Relaxed structures: Fe3PtNi2

The outermost plane of Fe on both faces of a (110) film of Fe3PtNi2 was replaced by Mn, Ru or W. The film has 24 atoms in its cell. They relaxed, at the in-plane lattice that an earlier step gave it.

A (110) film of Fe3PtNi2, about 7 Å thick (on the ordered crystal's own axes), spin-polarized, relaxed in PBEsol:
24
Lattice="10.6141 0 0 0 3.6457 0 0 0 18.4686" pbc="T T F"
Pt 5.307 0 6.372
Fe 3.332 1.823 6.548
Fe 7.283 1.823 6.548
Ni 1.676 0 6.696
Ni 8.939 0 6.696
Fe 0 1.823 6.658
Fe 3.431 0 8.301
Fe 7.183 0 8.301
Pt 5.307 1.823 8.264
Fe 0 0 8.38
Ni 1.734 1.823 8.372
Ni 8.88 1.823 8.372
Ni 1.734 0 10.096
Ni 8.88 0 10.096
Fe 0 1.823 10.089
Pt 5.307 0 10.204
Fe 3.431 1.823 10.168
Fe 7.183 1.823 10.168
Fe 0 0 11.81
Ni 1.676 1.823 11.772
Ni 8.939 1.823 11.772
Fe 3.332 0 11.92
Fe 7.283 0 11.92
Pt 5.307 1.823 12.096

A (110) film of Fe3PtNi2, about 7 Å thick (on the ordered crystal's own axes), spin-polarized, relaxed in r2SCAN:
24
Lattice="10.6141 0 0 0 3.6457 0 0 0 18.4686" pbc="T T F"
Pt 5.307 0 6.292
Fe 0 1.823 6.429
Fe 3.281 1.823 6.399
Fe 7.333 1.823 6.399
Ni 1.665 0 6.626
Ni 8.949 0 6.626
Pt 5.307 1.823 8.225
Fe 0 0 8.341
Fe 3.42 0 8.295
Fe 7.194 0 8.295
Ni 1.708 1.823 8.33
Ni 8.906 1.823 8.33
Ni 1.708 0 10.139
Ni 8.906 0 10.139
Fe 0 1.823 10.127
Pt 5.307 0 10.243
Fe 3.42 1.823 10.174
Fe 7.194 1.823 10.174
Ni 1.665 1.823 11.842
Ni 8.949 1.823 11.842
Fe 0 0 12.04
Fe 3.281 0 12.07
Fe 7.333 0 12.07
Pt 5.307 1.823 12.177

A (110) film of Fe3PtNi2, about 7 Å thick (on the ordered crystal's own axes), with Mn for the outermost Fe, spin-polarized, relaxed in PBEsol:
24
Lattice="10.6141 0 0 0 3.6457 0 0 0 18.7241" pbc="T T F"
Pt 5.307 0 6.471
Mn 3.369 1.823 6.5
Mn 7.245 1.823 6.5
Mn 0 1.823 6.613
Ni 1.678 0 6.824
Ni 8.936 0 6.824
Pt 5.307 1.823 8.393
Fe 0 0 8.525
Fe 3.418 0 8.475
Fe 7.197 0 8.475
Ni 1.726 1.823 8.491
Ni 8.888 1.823 8.491
Ni 1.726 0 10.233
Ni 8.888 0 10.233
Fe 0 1.823 10.199
Fe 3.418 1.823 10.249
Fe 7.197 1.823 10.249
Pt 5.307 0 10.331
Ni 1.678 1.823 11.9
Ni 8.936 1.823 11.9
Mn 0 0 12.111
Mn 3.369 0 12.224
Mn 7.245 0 12.224
Pt 5.307 1.823 12.253

A (110) film of Fe3PtNi2, about 7 Å thick (on the ordered crystal's own axes), with Mn for the outermost Fe, spin-polarized, relaxed in r2SCAN:
24
Lattice="10.6141 0 0 0 3.6457 0 0 0 18.7241" pbc="T T F"
Mn 0 1.823 6.327
Pt 5.307 0 6.409
Mn 3.378 1.823 6.36
Mn 7.237 1.823 6.36
Ni 1.668 0 6.724
Ni 8.946 0 6.724
Fe 0 0 8.4
Fe 3.385 0 8.437
Fe 7.229 0 8.437
Pt 5.307 1.823 8.375
Ni 1.643 1.823 8.464
Ni 8.972 1.823 8.464
Ni 1.643 0 10.26
Pt 5.307 0 10.349
Ni 8.972 0 10.26
Fe 0 1.823 10.324
Fe 3.385 1.823 10.287
Fe 7.229 1.823 10.287
Ni 1.668 1.823 12
Ni 8.946 1.823 12
Pt 5.307 1.823 12.315
Mn 0 0 12.397
Mn 3.378 0 12.364
Mn 7.237 0 12.364

A (110) film of Fe3PtNi2, about 7 Å thick (on the ordered crystal's own axes), with Ru for the outermost Fe, spin-polarized, relaxed in PBEsol:
24
Lattice="10.6141 0 0 0 3.6457 0 0 0 18.7241" pbc="T T F"
Pt 5.307 0 6.504
Ru 3.328 1.823 6.598
Ru 7.286 1.823 6.598
Ru 0 1.823 6.686
Ni 1.689 0 6.799
Ni 8.925 0 6.799
Fe 3.433 0 8.384
Fe 7.181 0 8.384
Pt 5.307 1.823 8.402
Fe 0 0 8.462
Ni 1.729 1.823 8.512
Ni 8.885 1.823 8.512
Ni 1.729 0 10.212
Ni 8.885 0 10.212
Pt 5.307 0 10.322
Fe 0 1.823 10.263
Fe 3.433 1.823 10.34
Fe 7.181 1.823 10.34
Ni 1.689 1.823 11.926
Ni 8.925 1.823 11.926
Ru 0 0 12.038
Ru 3.328 0 12.126
Ru 7.286 0 12.126
Pt 5.307 1.823 12.22

A (110) film of Fe3PtNi2, about 7 Å thick (on the ordered crystal's own axes), with Ru for the outermost Fe, spin-polarized, relaxed in r2SCAN (doubtful):
24
Lattice="10.6141 0 0 0 3.6457 0 0 0 18.7241" pbc="T T F"
Pt 5.307 0 6.43
Ru 3.289 1.823 6.485
Ru 7.325 1.823 6.485
Ru 0 1.823 6.553
Ni 1.673 0 6.721
Ni 8.941 0 6.721
Fe 3.42 0 8.379
Fe 7.194 0 8.379
Pt 5.307 1.823 8.369
Fe 0 0 8.455
Ni 1.717 1.823 8.473
Ni 8.897 1.823 8.473
Ni 1.717 0 10.251
Ni 8.897 0 10.251
Fe 0 1.823 10.269
Fe 3.42 1.823 10.345
Fe 7.194 1.823 10.345
Pt 5.307 0 10.355
Ni 1.673 1.823 12.003
Ni 8.941 1.823 12.003
Ru 0 0 12.171
Ru 3.289 0 12.239
Ru 7.325 0 12.239
Pt 5.307 1.823 12.295

A (110) film of Fe3PtNi2, about 7 Å thick (on the ordered crystal's own axes), with W for the outermost Fe, spin-polarized, relaxed in PBEsol:
24
Lattice="10.6141 0 0 0 3.6457 0 0 0 18.7241" pbc="T T F"
Pt 5.307 0 6.462
W 3.342 1.823 6.606
W 7.272 1.823 6.606
W 0 1.823 6.733
Ni 1.675 0 6.812
Ni 8.939 0 6.812
Fe 3.456 0 8.317
Fe 7.158 0 8.317
Pt 5.307 1.823 8.402
Fe 0 0 8.459
Ni 1.756 1.823 8.515
Ni 8.858 1.823 8.515
Ni 1.756 0 10.209
Ni 8.858 0 10.209
Pt 5.307 0 10.322
Fe 0 1.823 10.265
Fe 3.456 1.823 10.408
Fe 7.158 1.823 10.408
Ni 1.675 1.823 11.912
Ni 8.939 1.823 11.912
W 0 0 11.992
W 3.342 0 12.118
W 7.272 0 12.118
Pt 5.307 1.823 12.262

A (110) film of Fe3PtNi2, about 7 Å thick (on the ordered crystal's own axes), with W for the outermost Fe, spin-polarized, relaxed in r2SCAN:
24
Lattice="10.6141 0 0 0 3.6457 0 0 0 18.7241" pbc="T T F"
Pt 5.307 0 6.398
W 3.337 1.823 6.504
W 7.277 1.823 6.504
W 0 1.823 6.625
Ni 1.671 0 6.732
Ni 8.943 0 6.732
Fe 3.439 0 8.333
Fe 7.175 0 8.333
Fe 0 0 8.449
Pt 5.307 1.823 8.378
Ni 1.735 1.823 8.479
Ni 8.879 1.823 8.479
Ni 1.735 0 10.246
Ni 8.879 0 10.246
Pt 5.307 0 10.346
Fe 0 1.823 10.275
Fe 3.439 1.823 10.391
Fe 7.175 1.823 10.391
Ni 1.671 1.823 11.992
Ni 8.943 1.823 11.992
W 0 0 12.099
W 3.337 0 12.22
W 7.277 0 12.22
Pt 5.307 1.823 12.326
